Relaxed structures: Co3NiSi8

One point defect at a time was put into Co3NiSi8: Si vacancy; Co vacancy; Si-on-Co antisite. The perfect cell has 24 atoms. Its lattice was held, and the atoms relaxed.

Co3NiSi8 (Pm-3m), relaxed in LDA (VASP):
{"group": "Pm-3m", "cell": {"a": 5.296}, "sites": [["Co", "3c", 0, 0.5, 0.5], ["Ni", "1a", 0, 0, 0], ["Si", "8g", 0.252, 0.252, 0.252]]}

A neutral Si vacancy in Co3NiSi8 (Pm-3m), 24-atom cell, relaxed in LDA (VASP):
{"group": "R3m", "cell": {"a": 7.49, "c": 18.347}, "sites": [["Co", "9b", 0.0003, 0.5001, 0.4997], ["Co", "9b", 0.0025, 0.5013, 0.0003], ["Ni", "3a", 0, 0, 0.0002], ["Ni", "3a", 0, 0, 0.5009], ["Si", "3a", 0, 0, 0.126], ["Si", "3a", 0, 0, 0.3736], ["Si", "3a", 0, 0, 0.8736], ["Si", "9b", 0.0023, 0.5011, 0.8756], ["Si", "9b", 0.0045, 0.5022, 0.3749], ["Si", "9b", 0.1671, 0.3341, 0.9575], ["Si", "9b", 0.1682, 0.3364, 0.4586]]}

A neutral Co vacancy in Co3NiSi8 (Pm-3m), 24-atom cell, relaxed in LDA (VASP):
{"group": "I4/mmm", "cell": {"a": 7.49, "c": 10.593}, "sites": [["Co", "2b", 0, 0, 0.5], ["Co", "8f", 0.25, 0.25, 0.25], ["Ni", "4c", 0, 0.5, 0], ["Si", "16n", 0, 0.2455, 0.1238], ["Si", "16n", 0, 0.2473, 0.3744]]}

A neutral Si-on-Co antisite in Co3NiSi8 (Pm-3m), 24-atom cell, relaxed in LDA (VASP):
{"group": "I4/mmm", "cell": {"a": 7.49, "c": 10.593}, "sites": [["Co", "2b", 0, 0, 0.5], ["Co", "8f", 0.25, 0.25, 0.25], ["Ni", "4c", 0, 0.5, 0], ["Si", "2a", 0, 0, 0], ["Si", "16n", 0, 0.2446, 0.3761], ["Si", "16n", 0, 0.2625, 0.1328]]}
